Computed properties of Ag2AlFeS4 (I-4)

Ag2AlFeS4 was derived from CuAlS2 (I-42d) by replacing 50% of the Al by Fe in an ordered pattern, then replacing Cu by Ag.

We optimised the atoms and lattice with plane-wave PBEsol in VASP, keeping the symmetry. We then ran r2SCAN (Quantum ESPRESSO) and MVS (VASP) on the result. For comparison we relaxed it with the machine-learned potential SevenNet-l3i5.

Computing times, on virtual CPUs of a shared Intel Xeon server
Method | k-points | One run
PBEsol (VASP) | 9×9×9 | not given
r2SCAN (Quantum ESPRESSO) | 9×9×9 | 62 min on 16 CPUs
MVS (VASP) | 9×9×9 | not given
N12-SX (VASP) | 5×5×5 | not given
HSE06 (VASP) | 5×5×5 | not given
SevenNet-l3i5 | n/a | under 1 s on 1 CPU
PBEsol+DMFT (w2dynamics) | 6×6×6 | not given
One run is the wall time to compute the 8-atom cell from scratch, at fixed geometry with those k-points, plus any analysis of its bands, orbitals and charges, which differs between methods. DMFT's k-points and times are for primitive cells, which can have fewer atoms, and one run covers its bands and all the iterations of its loop.

The formation energy's elemental references include the S8 molecule. MVS is the meta-GGA “made very simple”, a forerunner of SCAN. The density of states is a broadened average over interpolated bands, and can be 20% or more from the value at the Fermi level itself. The spins were started parallel, and another order may lie lower.

The crystal is tetragonal (I-4). Its primitive cell in POSCAR format:
Ag2AlFeS4
1.0
-2.7872 2.7872 5.2517
2.7872 -2.7872 5.2517
2.7872 2.7872 -5.2517
Fe Al S Ag
1 1 4 2
Direct
0.25 0.75 0.5
0.5 0.5 0
0.5885 0.6249 0.4649
0.3751 0.84 0.9636
0.16 0.1236 0.5351
0.8764 0.4115 0.0364
0.75 0.25 0.5
0 0 0

Property | Method and value
Band gap (eV) | PBEsol gives 0.00, r2SCAN gives 0.38, MVS gives 0.28
Formation energy (eV/atom) | PBEsol gives −0.448, SevenNet-l3i5 gives −0.478
Spin moment per atom (μB) | PBEsol gives 0.58, r2SCAN gives 0.62, MVS gives 0.62
Volume per atom (Å³) | PBEsol gives 20.40, SevenNet-l3i5 gives 21.86
Bulk modulus (GPa) | SevenNet-l3i5 gives 55
Density of states within 0.4 eV of E_F (states/eV per atom) | PBEsol gives 0.43

It has no band gap in PBEsol, and the states at the Fermi level are mainly Fe d and S p. Dynamical mean-field theory (PBEsol+DMFT in w2dynamics; U = 6.6 eV and J = 0.82 eV on Fe d; a static U of 3 eV on S p) describes the paramagnet at 600 K. Such results depend on U and J, and some true Mott insulators stay metals. The paramagnet is a bad metal, in which d electrons of Fe scatter too strongly to form quasiparticles, so it has no mass enhancement. It has unscreened d moments of up to 3.3 μB.

At 0 K, SevenNet-l3i5 finds no imaginary vibration in a supercell of 64 atoms.